Relaxed structures: In4Ga3As2Sb5

One point defect at a time was put into In4Ga3As2Sb5: As vacancy (next to 4 Ga and 2 In); In-on-As antisite (next to 4 Ga and 2 In). The perfect cell has 28 atoms. Its lattice was held, and the atoms relaxed.

A neutral As vacancy (next to 4 Ga and 2 In) in In4Ga3As2Sb5 (P1), 28-atom cell, relaxed in PBEsol:
27
Lattice="0.0118 -7.9952 -0.0037 -8.8359 -1.9858 0.0262 -5.0907 2.0018 -9.5624" pbc="T T T"
Ga -4.996 -1.915 -9.366
Ga -5.007 1.885 -9.398
Sb -7.855 -6 -9.272
Sb -7.804 -1.962 -8.972
In -10.577 -5.972 -8.172
In -10.648 -1.994 -8.225
Sb -4.598 -4.022 -7.556
Sb -4.575 -0.012 -7.27
In -7.497 -4.057 -6.817
In -7.508 0.112 -6.783
Sb -10.368 -8.029 -5.973
Sb -10.346 -3.935 -5.951
Ga -4.305 -5.734 -5.397
Ga -4.245 -2.288 -5.419
As -6.77 -1.968 -4.904
As -6.828 -5.978 -4.828
In -9.692 -6.017 -3.952
In -9.434 -1.965 -3.951
As -3.702 -4.005 -3.45
In -6.66 -8.001 -2.979
In -6.465 -3.954 -2.969
Sb -9.365 -3.995 -1.806
Sb -9.412 -7.996 -1.731
Ga -3.3 -2.24 -1.473
Ga -3.333 -5.716 -1.439
Sb -6.036 -6.023 -0.832
Sb -6.027 -1.947 -0.814

A neutral In-on-As antisite (next to 4 Ga and 2 In) in In4Ga3As2Sb5 (P1), 28-atom cell, relaxed in PBEsol:
28
Lattice="0.0118 -7.9952 -0.0037 -8.8359 -1.9858 0.0262 -5.0907 2.0018 -9.5624" pbc="T T T"
Ga -4.989 1.923 -9.361
Ga -5.011 -1.95 -9.305
Sb -7.833 -6.006 -9.243
Sb -7.83 -1.966 -9.074
In -10.58 -5.983 -8.199
In -10.656 -1.975 -8.214
Sb -4.575 -4.025 -7.444
Sb -4.603 -0.007 -7.297
In -7.475 -4.041 -6.874
In -7.533 0.09 -6.812
Sb -10.371 -8.013 -5.961
Sb -10.299 -3.945 -5.995
Ga -4.353 -5.824 -5.313
Ga -4.192 -2.219 -5.336
As -6.776 -1.972 -4.965
As -6.926 -5.963 -4.856
In -9.359 -1.978 -3.951
In -9.721 -6.002 -3.927
In -3.58 0.016 -3.45
As -3.72 -4.016 -3.448
In -6.675 -7.986 -3.005
In -6.472 -3.96 -2.997
Sb -9.327 -4 -1.767
Sb -9.383 -7.986 -1.679
Ga -3.31 -2.188 -1.551
Ga -3.373 -5.789 -1.501
Sb -6.102 -6.002 -0.798
Sb -6.043 -1.957 -0.824
